Computed properties of ZrSn3S4Se4 (P3m1)

The starting structure is that of SnS2 (P6_3mc), with 1/2 of the S replaced by Se and 1/4 of the Sn replaced by Zr in one ordered arrangement.

Method
The geometry is from PBE+D3(BJ) (GPAW, 550 eV cutoff) under symmetry constraints. Single-point runs followed with the hybrid HSEsol (VASP). Values from the machine-learned potential PET-MAD-S 1.6+D3(BJ) follow a separate relaxation.

Computing times, on virtual CPUs of a shared server
Method | k-points | One run
PBE+D3(BJ) (GPAW) | 8×8×1 | 2.2 min on 2 CPUs
LAK (VASP) | 8×8×1 | not given
HSEsol (VASP) | 5×5×1 | not given
PET-MAD-S 1.6+D3(BJ) | n/a | under 1 s on 1 CPU
One run is the wall time to compute the 12-atom cell from scratch, at fixed geometry with those k-points, plus any analysis of its bands, orbitals and charges, which differs between methods.

The HSEsol k-mesh misses a band edge, which was reached by a step of 0.14 eV along the PBE+D3(BJ) bands. The formation energy's elemental references include the S8 molecule.

Properties
Method | Band gap (eV) | Formation energy (eV/atom) | Volume per atom (Å³) | Bulk modulus (GPa)
PBE+D3(BJ) | 0.16 | −0.698 | 23.76 | n/a
HSEsol | 0.76 | n/a | n/a | n/a
PET-MAD-S 1.6+D3(BJ) | n/a | −0.793 | 24.40 | 38

Stability
At 0 K, PET-MAD-S 1.6+D3(BJ) finds no imaginary vibration in a supercell of 48 atoms.

Structure
The crystal is trigonal (P3m1). Its primitive cell in POSCAR format:
ZrSn3S4Se4
1.0
-3.7235 0 0
1.8618 -3.2247 0
0 0 23.7506
S Se Zr Sn
4 4 1 3
Direct
0.6667 0.3333 0.87
0 0 0.7525
0.6667 0.3333 0.3782
0 0 0.501
0.3333 0.6667 0.6227
0 0 0.9998
0.3333 0.6667 0.1207
0 0 0.2555
0.6667 0.3333 0.188
0.6667 0.3333 0.6908
0.3333 0.6667 0.9314
0.3333 0.6667 0.4394

Zr has 6 Se at 2.68 Å.